Relaxed structures: Mn2AlO6

The outermost plane of Mn on both faces of a (10-10) film of Mn2AlO6 was replaced by Cr, Fe or Zn. The film has 18 atoms in its cell. They relaxed, at the in-plane lattice that an earlier step gave it.

A (10-10) film of Mn2AlO6, about 8 Å thick (on the ordered crystal's own axes), spin-polarized, relaxed in PBEsol:
18
Lattice="4.6947 0 0 0 4.1805 0 0 0 19.8413" pbc="T T F"
O 1.33 1.06 6.397
O 3.365 3.12 6.397
Mn 0 0 6.707
Al 2.347 2.09 7.732
O 3.896 1.003 7.879
O 0.798 3.177 7.879
O 1.548 1.028 9.239
O 3.147 3.152 9.239
Mn 0 0 9.329
Mn 2.347 0 10.512
O 3.895 1.028 10.602
O 0.799 3.152 10.602
O 1.549 1.003 11.962
O 3.146 3.177 11.962
Al 0 2.09 12.11
Mn 2.347 0 13.135
O 3.678 1.06 13.444
O 1.017 3.12 13.444

A (10-10) film of Mn2AlO6, about 8 Å thick (on the ordered crystal's own axes), with Cr for the outermost Mn, spin-polarized, relaxed in PBEsol:
18
Lattice="4.6947 0 0 0 4.1805 0 0 0 20.0471" pbc="T T F"
O 1.058 0.878 6
O 3.637 3.302 6
Cr 0 0 6.795
O 3.785 1.073 7.901
O 0.909 3.107 7.901
Al 2.347 2.09 8.316
Mn 0 0 9.234
O 1.514 0.989 9.41
O 3.181 3.191 9.41
O 3.861 0.989 10.637
O 0.833 3.191 10.637
Mn 2.347 0 10.813
Al 0 2.09 11.731
O 1.438 1.073 12.147
O 3.257 3.107 12.147
Cr 2.347 0 13.252
O 3.405 0.878 14.047
O 1.29 3.302 14.047

A (10-10) film of Mn2AlO6, about 8 Å thick (on the ordered crystal's own axes), with Fe for the outermost Mn, spin-polarized, relaxed in PBEsol:
18
Lattice="4.6947 0 0 0 4.1805 0 0 0 20.0471" pbc="T T F"
O 1.311 1.047 6.545
O 3.383 3.133 6.545
Fe 0 0 6.839
Al 2.347 2.09 7.88
O 3.889 1.02 8.024
O 0.806 3.16 8.024
O 1.548 1.025 9.348
O 3.147 3.155 9.348
Mn 0 0 9.392
Mn 2.347 0 10.655
O 3.895 1.025 10.699
O 0.799 3.155 10.699
O 1.542 1.02 12.023
O 3.153 3.16 12.023
Al 0 2.09 12.167
Fe 2.347 0 13.208
O 3.659 1.047 13.502
O 1.036 3.133 13.502

A (10-10) film of Mn2AlO6, about 8 Å thick (on the ordered crystal's own axes), with Zn for the outermost Mn, spin-polarized, relaxed in PBEsol:
18
Lattice="4.6947 0 0 0 4.1805 0 0 0 20.0471" pbc="T T F"
Zn 0 0 6.544
O 1.614 0.962 6.557
O 3.08 3.218 6.557
Al 2.347 2.09 7.911
O 3.951 1.08 8.083
O 0.743 3.1 8.083
Mn 0 0 9.267
O 1.548 0.992 9.368
O 3.147 3.188 9.368
O 3.895 0.992 10.679
O 0.8 3.188 10.679
Mn 2.347 0 10.78
O 1.604 1.08 11.964
O 3.091 3.1 11.964
Al 0 2.09 12.136
Zn 2.347 0 13.504
O 3.962 0.962 13.491
O 0.733 3.218 13.491
